Relaxed structures: SnO

In SnO, one O atom in 16 was replaced by N or F. All runs used one cell of 32 atoms, in which the atoms and the lattice relaxed.

N substituting for O in SnO (P4/nmm), 1 in 16, relaxed in r2SCAN+D3(BJ):
{"group": "I-42m", "cell": {"a": 10.689, "c": 9.494}, "sites": [["N", "2a", 0, 0, 0], ["O", "2b", 0, 0, 0.5], ["O", "4c", 0, 0.5, 0], ["O", "8f", 0, 0.2552, 0], ["O", "8g", 0, 0.2504, 0.5], ["O", "8i", 0.2496, 0.2496, 0.9976], ["Sn", "8i", 0.1213, 0.1213, 0.1189], ["Sn", "8i", 0.1261, 0.1261, 0.6198], ["Sn", "16j", 0.1244, 0.375, 0.8786]]}

N substituting for O in SnO (P4/nmm), 1 in 16, relaxed in rVV10:
{"group": "I-42m", "cell": {"a": 10.962, "c": 9.842}, "sites": [["N", "2a", 0, 0, 0], ["O", "2b", 0, 0, 0.5], ["O", "4c", 0, 0.5, 0], ["O", "8f", 0, 0.2549, 0], ["O", "8g", 0, 0.2503, 0.5], ["O", "8i", 0.2496, 0.2496, 0.9978], ["Sn", "8i", 0.1213, 0.1213, 0.1168], ["Sn", "8i", 0.1259, 0.1259, 0.6177], ["Sn", "16j", 0.1246, 0.3749, 0.8811]]}

F substituting for O in SnO (P4/nmm), 1 in 16, relaxed in rVV10:
{"group": "I-42m", "cell": {"a": 11.012, "c": 9.721}, "sites": [["F", "2a", 0, 0, 0], ["O", "2b", 0, 0, 0.5], ["O", "4c", 0, 0.5, 0], ["O", "8f", 0, 0.2461, 0], ["O", "8g", 0, 0.25, 0.5], ["O", "8i", 0.2485, 0.2485, 0.5016], ["Sn", "8i", 0.1233, 0.1233, 0.6224], ["Sn", "8i", 0.1341, 0.1341, 0.1255], ["Sn", "16j", 0.1244, 0.3749, 0.3792]]}
